Crystal record: RbTiSe2 (C2/c)

The starting structure is a calculated one from the Open Quantum Materials Database.

How was it computed?
The geometry is from r2SCAN (VASP, 450 eV cutoff) under symmetry constraints. Single-point runs followed with the hybrid HSE06 (VASP). Values from PBEsol (VASP) follow a separate relaxation.

Computing times, on virtual CPUs of a shared Intel Xeon server
Method | k-points | One run
r2SCAN (VASP) | 5×5×5 | not given
r2SCAN (GPAW) | 5×5×5 | 5.7 min on 8 CPUs
PBEsol (VASP) | 5×5×5 | not given
LAK (VASP) | 5×5×5 | not given
Hartree-Fock (VASP) | 3×3×3 | not given
HSE06 (VASP) | 3×3×3 | not given
PBEsol+DMFT (w2dynamics) | 6×6×6 | not given
One run is the wall time to compute the 8-atom cell from scratch, at fixed geometry with those k-points, plus any analysis of its bands, orbitals and charges, which differs between methods. DMFT's k-points and times are for primitive cells, which can have fewer atoms, and one run covers its bands and all the iterations of its loop.

Bulk RbTiSe2 was computed with parallel spins. At its relaxed geometry under PBEsol, one antiparallel start ends about 100 meV per magnetic atom higher, and no other order was tried.

Where are the atoms?
data_RbTiSe2
_symmetry_space_group_name_H-M 'C2/c'
_symmetry_Int_Tables_number 15
_cell_length_a 7.691
_cell_length_b 12.325
_cell_length_c 6.089
_cell_angle_alpha 90
_cell_angle_beta 113.97
_cell_angle_gamma 90
loop_
_atom_site_label
_atom_site_fract_x
_atom_site_fract_y
_atom_site_fract_z
Ti1 0 0.4956 0.25
Se1 0.3006 0.1079 0.3889
Rb1 0 0.1449 0.75

Rb has 8 Se at 3.66 to 3.81 Å.

What does the calculation predict?
Method | Band gap (eV) | Formation energy (eV/atom) | Spin moment per atom (μB) | Volume per atom (Å³)
r2SCAN | 0.88 | −1.441 | 0.25 | 32.96
HSE06 | 1.89 | n/a | 0.25 | n/a
PBEsol | 0.25 | −1.163 | 0.25 | 31.38

In r2SCAN the valence edge is mainly Ti d; the conduction edge is mainly Ti d. Hartree-Fock typically makes a semiconductor's gap 5.9 eV too wide. Hartree-Fock in the program VASP disagrees on the band gap, giving 5.96 eV. r2SCAN-L in the program VASP has no result, as it failed a test of convergence. Dynamical mean-field theory (PBEsol+DMFT in w2dynamics; U = 3.7 eV and J = 0.57 eV on Ti d; a static U of 3 eV on Se p) describes the paramagnet at 600 K. Such results depend on U and J, and some true Mott insulators stay metals. The paramagnet is a metal whose quasiparticles are damped, so its mass enhancement is rough. It has a mass enhancement of 2.3 and unscreened d moments of up to 0.7 μB.

What is known of its stability?
At 0 K, the machine-learned potential PET-OMat-S finds no imaginary vibration in a supercell of 64 atoms.